Relaxed structures: ZrTaNbN3

A uniaxial stress strained ZrTaNbN3 along [001]. Positive strain is tensile. Indices refer to the conventional cell of the ordered crystal (C2/c). The atoms and the rest of the lattice relaxed, so that the only stress is the imposed one.

ZrTaNbN3 (C2/c), -0.5% uniaxial strain along [001], relaxed in PBE (VASP):
{"group": "C2/c", "cell": {"a": 5.562, "b": 9.399, "c": 5.427, "beta": 108.19}, "sites": [["N", "4d", 0.25, 0.25, 0.5], ["N", "8f", 0.2372, 0.4082, 0.9827], ["Nb", "4e", 0, 0.0709, 0.25], ["Ta", "4e", 0, 0.2319, 0.75], ["Zr", "4e", 0, 0.4159, 0.25]]}

ZrTaNbN3 (C2/c), +0.5% uniaxial strain along [001], relaxed in PBE (VASP):
{"group": "C2/c", "cell": {"a": 5.541, "b": 9.374, "c": 5.482, "beta": 108.17}, "sites": [["N", "4d", 0.25, 0.25, 0.5], ["N", "8f", 0.2375, 0.408, 0.9829], ["Nb", "4e", 0, 0.0707, 0.25], ["Ta", "4e", 0, 0.2319, 0.75], ["Zr", "4e", 0, 0.4163, 0.25]]}

ZrTaNbN3 (C2/c), +1% uniaxial strain along [001], relaxed in PBE (VASP):
{"group": "C2/c", "cell": {"a": 5.531, "b": 9.362, "c": 5.509, "beta": 108.16}, "sites": [["N", "4d", 0.25, 0.25, 0.5], ["N", "8f", 0.2376, 0.0921, 0.9831], ["Nb", "4e", 0, 0.4294, 0.25], ["Ta", "4e", 0, 0.268, 0.75], ["Zr", "4e", 0, 0.0835, 0.25]]}

ZrTaNbN3 (C2/c), +1% uniaxial strain along [001], other dimensions held, relaxed in PBE (VASP):
{"group": "C2/c", "cell": {"a": 5.557, "b": 9.388, "c": 5.509, "beta": 108.35}, "sites": [["N", "4d", 0.25, 0.25, 0.5], ["N", "8f", 0.2375, 0.4078, 0.983], ["Nb", "4e", 0, 0.0706, 0.25], ["Ta", "4e", 0, 0.2318, 0.75], ["Zr", "4e", 0, 0.4164, 0.25]]}
